Orthorhombic MgSn2Se2Te from first principles

This crystal was built from PbSn2Se2Te (Cmc21) by replacing Pb by Ge, then replacing Ge by Mg.

PBEsol: plane-wave DFT (VASP), gave the structure
HSE06: hybrid DFT (VASP), at the PBEsol geometry
PET-OMat-S: machine-learned potential, relaxed for itself
OFR2: meta-GGA DFT (VASP), relaxed for itself

Computing times, on virtual CPUs of a shared Intel Xeon server
Method | k-points | One run
PBEsol (VASP) | 9×9×9 | not given
OFR2 (VASP) | 9×9×9 | not given
r2SCAN (GPAW) | 9×9×9 | 22 min on 8 CPUs
HSE06 (VASP) | 5×5×5 | not given
PET-OMat-S | n/a | under 1 s on 1 CPU
One run is the wall time to compute the 6-atom cell from scratch, at fixed geometry with those k-points, plus any analysis of its bands, orbitals and charges, which differs between methods.

A machine-learned potential finds that this structure, once disturbed, distorts and gains at least 7 meV per atom. The relaxed crystal lies within 0.1 Å of the higher symmetry I4/mmm. In a test of crystals so near a higher symmetry, about one in twenty had stopped over 1 meV per atom short of its minimum. Spin-orbit coupling is left out of the properties listed below, though the crystal holds Te. OFR2 is an orbital-free form of r2SCAN, made for metals, which takes the density's Laplacian in place of the kinetic energy density. OFR2 typically makes a semiconductor's gap 1.0 eV too narrow.

{"space_group": "Fmm2 (No. 42)", "abc_angstrom": [5.94, 17.821, 5.939], "angles": [90, 90, 90], "sites": [["Se", "8c", 0, 0.1576, 0.2514], ["Sn", "8c", 0, 0.3303, 0.2536], ["Te", "4a", 0, 0, 0.7509], ["Mg", "4a", 0, 0, 0.251]]}

Mg has 2 Se at 2.81 and 4 Te at 2.97 Å; Sn has 5 Se at 2.96 to 3.08 and 1 Te at 3.02 Å.

At 0 K, PET-OMat-S finds a vibration that is very soft or unstable.

Method | Band gap (eV) | Formation energy (eV/atom) | Volume per atom (Å³) | Harmonic-mean hole mass (m_e)
PBEsol | 0.16 | −0.577 | 26.20 | n/a
HSE06 | 0.50 | n/a | n/a | n/a
PET-OMat-S | n/a | −0.572 | 27.60 | n/a
OFR2 | 0.30 | −0.581 | 26.17 | 0.19

The PBEsol gap is so narrow that the bands may be crossed or inverted.